Crystal record: Fe7WNi2 (Amm2)

This crystal was modelled from Fe4Ni (Fmmm; itself made from Fe by substitution) by replacing 12.5% of the Fe by W in an ordered pattern.

How was it computed?
We optimised the atoms and lattice with plane-wave PBEsol in VASP, keeping the symmetry. For comparison we relaxed it with the machine-learned potential PET-OMat-S.

Computing times, on virtual CPUs of a shared server
Method | k-points | One run
PBEsol (VASP) | 11×8×8 | 3.1 min on 12 CPUs
PET-OMat-S | n/a | under 1 s on 1 CPU
One run is the wall time to compute the 10-atom cell from scratch, at fixed geometry with those k-points, plus any analysis of its bands, orbitals and charges, which differs between methods.

The density of states is a broadened average over interpolated bands, and can be 20% or more from the value at the Fermi level itself. The spins were started parallel, and another order may lie lower.

What does the calculation predict?
Property | PBEsol | PET-OMat-S
Formation energy (eV/atom) | 0.031 | 0.034
Spin moment per atom (μB) | 1.50 | n/a
Volume per atom (Å³) | 11.28 | 11.82
Bulk modulus (GPa) | n/a | 171
Density of states within 0.4 eV of E_F (states/eV per atom) | 0.88 | n/a

It has no band gap in PBEsol, and the states at the Fermi level are mainly Fe d.

What is known of its stability?
At 0 K, PET-OMat-S finds no imaginary vibration in a supercell of 80 atoms. In PBEsol it is unstable against its elements.

Where are the atoms?
The crystal is orthorhombic, Amm2 (No. 38), with a = 3.029 Å, b = 3.847 Å, c = 19.364 Å. Its sites are W 2a (0, 0, 0.4025); Fe 2b (1/2, 0, 0.8997), 2b (1/2, 0, 0.2983), 2a (0, 0, 0.7986), 2a (0, 0, 0.1983), 2b (1/2, 0, 0.6994), 2b (1/2, 0, 0.0980), 2a (0, 0, 0.6007); Ni 2a (0, 0, 0.0005), 2b (1/2, 0, 0.5039).